Relaxed structures: Hf6PtIn2

One point defect at a time was put into Hf6PtIn2: In vacancy; Pt-on-In antisite; In-on-Hf antisite (14-fold site). The perfect cell has 27 atoms. Its lattice was held, and the atoms relaxed.

Hf6PtIn2 (P-62m), relaxed in r2SCAN+D3(BJ):
{"group": "P-62m", "cell": {"a": 8.032, "c": 3.4}, "sites": [["Hf", "3f", 0, 0.6077, 0], ["Hf", "3g", 0, 0.2593, 0.5], ["In", "2d", "1/3", "2/3", 0.5], ["Pt", "1a", 0, 0, 0]]}

A neutral In vacancy in Hf6PtIn2 (P-62m), 27-atom cell, relaxed in r2SCAN:
{"group": "P-6", "cell": {"a": 8.067, "c": 10.249}, "sites": [["Hf", "3j", 0.2543, 0.2356, 0], ["Hf", "3k", 0.4131, 0.0332, 0.5], ["Hf", "6l", 0.0003, 0.7377, 0.3343], ["Hf", "6l", 0.0532, 0.4321, 0.1511], ["In", "1e", "2/3", "1/3", 0], ["In", "2h", "1/3", "2/3", 0.3568], ["In", "2i", "2/3", "1/3", 0.2952], ["Pt", "1b", 0, 0, 0.5], ["Pt", "2g", 0, 0, 0.1772]]}

A neutral In vacancy in Hf6PtIn2 (P-62m), 27-atom cell, relaxed in PBEsol:
{"group": "P-6", "cell": {"a": 8.011, "c": 10.133}, "sites": [["Hf", "3j", 0.2583, 0.2412, 0], ["Hf", "3k", 0.4107, 0.0326, 0.5], ["Hf", "6l", 0.0003, 0.736, 0.3332], ["Hf", "6l", 0.049, 0.4286, 0.1516], ["In", "1e", "2/3", "1/3", 0], ["In", "2h", "1/3", "2/3", 0.3561], ["In", "2i", "2/3", "1/3", 0.2974], ["Pt", "1b", 0, 0, 0.5], ["Pt", "2g", 0, 0, 0.1753]]}

A neutral In vacancy in Hf6PtIn2 (P-62m), 27-atom cell, relaxed in r2SCAN+D3(BJ):
{"group": "P-6", "cell": {"a": 8.032, "c": 10.201}, "sites": [["Hf", "3j", 0.255, 0.2358, 0], ["Hf", "3k", 0.4133, 0.0338, 0.5], ["Hf", "6l", 0.0004, 0.7367, 0.3345], ["Hf", "6l", 0.0548, 0.4334, 0.1508], ["In", "1e", "2/3", "1/3", 0], ["In", "2h", "1/3", "2/3", 0.3574], ["In", "2i", "2/3", "1/3", 0.2942], ["Pt", "1b", 0, 0, 0.5], ["Pt", "2g", 0, 0, 0.1776]]}

A neutral Pt-on-In antisite in Hf6PtIn2 (P-62m), 27-atom cell, relaxed in r2SCAN:
{"group": "P-6", "cell": {"a": 8.067, "c": 10.249}, "sites": [["Hf", "3j", 0.2536, 0.2431, 0], ["Hf", "3k", 0.4074, 0.0229, 0.5], ["Hf", "6l", 0.0352, 0.4177, 0.1558], ["Hf", "6l", 0.2621, 0.2596, 0.3359], ["In", "1e", "2/3", "1/3", 0], ["In", "2h", "1/3", "2/3", 0.3529], ["In", "2i", "2/3", "1/3", 0.3053], ["Pt", "1b", 0, 0, 0.5], ["Pt", "1c", "1/3", "2/3", 0], ["Pt", "2g", 0, 0, 0.1746]]}

A neutral Pt-on-In antisite in Hf6PtIn2 (P-62m), 27-atom cell, relaxed in PBEsol:
{"group": "P-6", "cell": {"a": 8.011, "c": 10.133}, "sites": [["Hf", "3j", 0.2569, 0.2468, 0], ["Hf", "3k", 0.4049, 0.0212, 0.5], ["Hf", "6l", 0.0334, 0.4156, 0.1561], ["Hf", "6l", 0.264, 0.2614, 0.3353], ["In", "1e", "2/3", "1/3", 0], ["In", "2h", "1/3", "2/3", 0.3519], ["In", "2i", "2/3", "1/3", 0.307], ["Pt", "1b", 0, 0, 0.5], ["Pt", "1c", "1/3", "2/3", 0], ["Pt", "2g", 0, 0, 0.1738]]}

A neutral Pt-on-In antisite in Hf6PtIn2 (P-62m), 27-atom cell, relaxed in r2SCAN+D3(BJ):
{"group": "P-6", "cell": {"a": 8.032, "c": 10.201}, "sites": [["Hf", "3j", 0.2544, 0.2439, 0], ["Hf", "3k", 0.4072, 0.0227, 0.5], ["Hf", "6l", 0.0347, 0.4172, 0.156], ["Hf", "6l", 0.263, 0.2605, 0.336], ["In", "1e", "2/3", "1/3", 0], ["In", "2h", "1/3", "2/3", 0.3527], ["In", "2i", "2/3", "1/3", 0.3051], ["Pt", "1b", 0, 0, 0.5], ["Pt", "1c", "1/3", "2/3", 0], ["Pt", "2g", 0, 0, 0.1748]]}

A neutral In-on-Hf antisite (14-fold site) in Hf6PtIn2 (P-62m), 27-atom cell, relaxed in r2SCAN:
{"group": "Amm2", "cell": {"a": 10.249, "b": 13.972, "c": 8.067}, "sites": [["Hf", "2b", 0.5, 0, 0.3947], ["Hf", "4c", 0.1672, 0, 0.3854], ["Hf", "4c", 0.3405, 0, 0.743], ["Hf", "4d", 0, 0.1287, 0.1329], ["Hf", "4e", 0.5, 0.1982, 0.8046], ["Hf", "8f", 0.167, 0.1951, 0.8062], ["Hf", "8f", 0.3345, 0.1282, 0.1297], ["In", "2a", 0, 0, 0.7272], ["In", "4d", 0, 0.169, 0.4989], ["In", "8f", 0.3297, 0.1662, 0.5016], ["Pt", "2b", 0.5, 0, 0.9988], ["Pt", "4c", 0.1664, 0, 0]]}

A neutral In-on-Hf antisite (14-fold site) in Hf6PtIn2 (P-62m), 27-atom cell, relaxed in PBEsol:
{"group": "Amm2", "cell": {"a": 10.133, "b": 13.876, "c": 8.011}, "sites": [["Hf", "2a", 0, 0, 0.3938], ["Hf", "4c", 0.1601, 0, 0.7408], ["Hf", "4c", 0.3325, 0, 0.3827], ["Hf", "4d", 0, 0.1975, 0.8051], ["Hf", "4e", 0.5, 0.1299, 0.1336], ["Hf", "8f", 0.1656, 0.1294, 0.1308], ["Hf", "8f", 0.3329, 0.1946, 0.8072], ["In", "2b", 0.5, 0, 0.7257], ["In", "4e", 0.5, 0.1684, 0.4991], ["In", "8f", 0.1704, 0.1661, 0.5016], ["Pt", "2a", 0, 0, 0.9984], ["Pt", "4c", 0.3333, 0, 0.0007]]}

A neutral In-on-Hf antisite (14-fold site) in Hf6PtIn2 (P-62m), 27-atom cell, relaxed in r2SCAN+D3(BJ):
{"group": "Amm2", "cell": {"a": 10.201, "b": 13.913, "c": 8.032}, "sites": [["Hf", "2a", 0, 0, 0.6055], ["Hf", "4c", 0.1597, 0, 0.258], ["Hf", "4c", 0.3326, 0, 0.6145], ["Hf", "4d", 0, 0.1982, 0.1954], ["Hf", "4e", 0.5, 0.1292, 0.8665], ["Hf", "8f", 0.1656, 0.1286, 0.87], ["Hf", "8f", 0.3333, 0.195, 0.1937], ["In", "2b", 0.5, 0, 0.2738], ["In", "4e", 0.5, 0.1688, 0.5009], ["In", "8f", 0.1704, 0.1663, 0.4984], ["Pt", "2a", 0, 0, 0.0015], ["Pt", "4c", 0.334, 0, 0.0003]]}
